Relaxed structures: PbSiSe3

In PbSiSe3, every Si atom was replaced by Ge or Sn. Each began in the structure of PbSiSe3, and the atoms and the lattice relaxed within its symmetry.

PbGeSe3 (R3m), held on the lattice of PbSiSe3, relaxed in rev-vdW-DF2 (VASP):
{"group": "R3m", "cell": {"a": 3.663, "c": 32.628}, "sites": [["Ge", "3a", 0, 0, 0.4008], ["Pb", "3a", 0, 0, 0.594], ["Se", "3a", 0, 0, 0.0202], ["Se", "3a", 0, 0, 0.2052], ["Se", "3a", 0, 0, 0.7799]]}
